Crystal record: Ti4In2C (I41/amd)

The starting structure is a calculated one, made by putting other elements into a structure from the Materials Project or the Crystallography Open Database and relaxing it with the learned potential PET-OMat.

r2SCAN: meta-GGA DFT (our DFT code), gave the structure
HSE06: hybrid DFT (our DFT code), at the r2SCAN geometry
PBEsol: plane-wave DFT (our DFT code), relaxed for itself

Computing times, on virtual CPUs of a shared AMD EPYC server
Method | k-points | One run
r2SCAN (our DFT code) | 8×8×8 | 2.4 min on 1 CPU
r2SCAN (VASP) | 8×8×8 | not given
PBEsol (our DFT code) | 8×8×8 | 80 s on 1 CPU
r2SCAN+rVV10 (our DFT code) | 8×8×8 | 70 s on 1 CPU
MS-B86bl (VASP) | 8×8×8 | not given
HSE06 (our DFT code) | 8×8×8 | 1.7 min on 16 CPUs
HSE12s (our DFT code) | 8×8×8 | 96 s on 16 CPUs
One run is the wall time to compute the 14-atom cell from scratch, at fixed geometry with those k-points, plus any analysis of its bands, orbitals and charges, which differs between methods.

The formation energy's elemental references include diamond-cubic C. HSE06 tends to make a metal's bands too wide and its moments too large, so a GGA is often nearer to measurement. The density of states is a broadened average over interpolated bands, and can be 20% or more from the value at the Fermi level itself.

The crystal is tetragonal (I41/amd). Its primitive cell in fractional coordinates:
a, b, c = 4.203, 4.203, 13.254 Å; α, β, γ = 99.12°, 80.88°, 90°
C 0.25 0.25 0.5
C 0.5 0.5 0
Ti 0.7479 0.2521 0.5041
Ti 0.0021 0.4979 0.9959
Ti 0.4979 0.0021 0.0041
Ti 0.2521 0.7479 0.4959
Ti 0.4174 0.5826 0.1652
Ti 0.3326 0.1674 0.3348
Ti 0.1674 0.3326 0.6652
Ti 0.5826 0.4174 0.8348
In 0.9192 0.0808 0.1615
In 0.8308 0.6692 0.3385
In 0.6692 0.8308 0.6615
In 0.0808 0.9192 0.8385

Property | r2SCAN | HSE06 | PBEsol
Formation energy (eV/atom) | −0.535 | n/a | −0.499
Volume per atom (Å³) | 16.29 | n/a | 15.89
Bulk modulus (GPa) | n/a | n/a | 133
Density of states within 0.4 eV of E_F (states/eV per atom) | 0.73 | 0.56 | 0.77
Shear modulus (GPa) | n/a | n/a | 70

It has no band gap in r2SCAN, and the states at the Fermi level are mainly Ti d. It has none in HSE06 or HSE12s either.

At 0 K, PBEsol finds no imaginary vibration at the zone centre.